Relaxed structures: LaCuS2

Hydrostatic pressure was applied to LaCuS2. The atoms and the lattice relaxed at each pressure.

LaCuS2 (P3m1), relaxed in PBEsol+D3(BJ) (Quantum ESPRESSO):
{"group": "P3m1", "cell": {"a": 3.98, "c": 6.106}, "sites": [["Cu", "1b", "1/3", "2/3", 0.3863], ["La", "1a", 0, 0, 0.0027], ["S", "1b", "1/3", "2/3", 0.7534], ["S", "1c", "2/3", "1/3", 0.2907]]}

LaCuS2 (P3m1), relaxed in r2SCAN+D3(BJ) (our DFT code):
{"group": "P3m1", "cell": {"a": 4.075, "c": 6.211}, "sites": [["Cu", "1b", "1/3", "2/3", 0.3908], ["La", "1a", 0, 0, 0.0002], ["S", "1b", "1/3", "2/3", 0.7566], ["S", "1c", "2/3", "1/3", 0.2855]]}

LaCuS2 (P3m1), at 1 GPa, relaxed in r2SCAN (our DFT code):
{"group": "P3m1", "cell": {"a": 4.082, "c": 6.216}, "sites": [["Cu", "1b", "1/3", "2/3", 0.391], ["La", "1a", 0, 0, 0.0001], ["S", "1b", "1/3", "2/3", 0.757], ["S", "1c", "2/3", "1/3", 0.285]]}

LaCuS2 (P3m1), at 1 GPa, relaxed in PBEsol (our DFT code):
{"group": "P3m1", "cell": {"a": 4.019, "c": 6.14}, "sites": [["Cu", "1b", "1/3", "2/3", 0.3875], ["La", "1a", 0, 0, 0.0022], ["S", "1b", "1/3", "2/3", 0.7551], ["S", "1c", "2/3", "1/3", 0.2883]]}

LaCuS2 (P3m1), at 1 GPa, relaxed in r2SCAN+D3(BJ) (our DFT code):
{"group": "P3m1", "cell": {"a": 4.055, "c": 6.189}, "sites": [["Cu", "1b", "1/3", "2/3", 0.39], ["La", "1a", 0, 0, 0.0005], ["S", "1b", "1/3", "2/3", 0.7558], ["S", "1c", "2/3", "1/3", 0.2868]]}

LaCuS2 (P3m1), at 2 GPa, relaxed in r2SCAN (our DFT code):
{"group": "P3m1", "cell": {"a": 4.062, "c": 6.195}, "sites": [["Cu", "1b", "1/3", "2/3", 0.3902], ["La", "1a", 0, 0, 0.0004], ["S", "1b", "1/3", "2/3", 0.7561], ["S", "1c", "2/3", "1/3", 0.2864]]}

LaCuS2 (P3m1), at 2 GPa, relaxed in PBEsol (our DFT code):
{"group": "P3m1", "cell": {"a": 4.001, "c": 6.121}, "sites": [["Cu", "1b", "1/3", "2/3", 0.3869], ["La", "1a", 0, 0, 0.0025], ["S", "1b", "1/3", "2/3", 0.7543], ["S", "1c", "2/3", "1/3", 0.2894]]}

LaCuS2 (P3m1), at 2 GPa, relaxed in r2SCAN+D3(BJ) (our DFT code):
{"group": "P3m1", "cell": {"a": 4.035, "c": 6.169}, "sites": [["Cu", "1b", "1/3", "2/3", 0.3893], ["La", "1a", 0, 0, 0.0008], ["S", "1b", "1/3", "2/3", 0.755], ["S", "1c", "2/3", "1/3", 0.288]]}

LaCuS2 (P3m1), at 3 GPa, relaxed in r2SCAN (our DFT code):
{"group": "P3m1", "cell": {"a": 4.043, "c": 6.175}, "sites": [["Cu", "1b", "1/3", "2/3", 0.3895], ["La", "1a", 0, 0, 0.0007], ["S", "1b", "1/3", "2/3", 0.7553], ["S", "1c", "2/3", "1/3", 0.2876]]}

LaCuS2 (P3m1), at 3 GPa, relaxed in PBEsol (our DFT code):
{"group": "P3m1", "cell": {"a": 3.983, "c": 6.103}, "sites": [["Cu", "1b", "1/3", "2/3", 0.3864], ["La", "1a", 0, 0, 0.0027], ["S", "1b", "1/3", "2/3", 0.7536], ["S", "1c", "2/3", "1/3", 0.2904]]}

LaCuS2 (P3m1), at 3 GPa, relaxed in PBEsol+D3(BJ) (Quantum ESPRESSO):
{"group": "P3m1", "cell": {"a": 3.929, "c": 6.055}, "sites": [["Cu", "1b", "1/3", "2/3", 0.3849], ["La", "1a", 0, 0, 0.0034], ["S", "1b", "1/3", "2/3", 0.7514], ["S", "1c", "2/3", "1/3", 0.2934]]}

LaCuS2 (P3m1), at 3 GPa, relaxed in r2SCAN+D3(BJ) (our DFT code):
{"group": "P3m1", "cell": {"a": 4.017, "c": 6.151}, "sites": [["Cu", "1b", "1/3", "2/3", 0.3886], ["La", "1a", 0, 0, 0.0011], ["S", "1b", "1/3", "2/3", 0.7542], ["S", "1c", "2/3", "1/3", 0.2892]]}
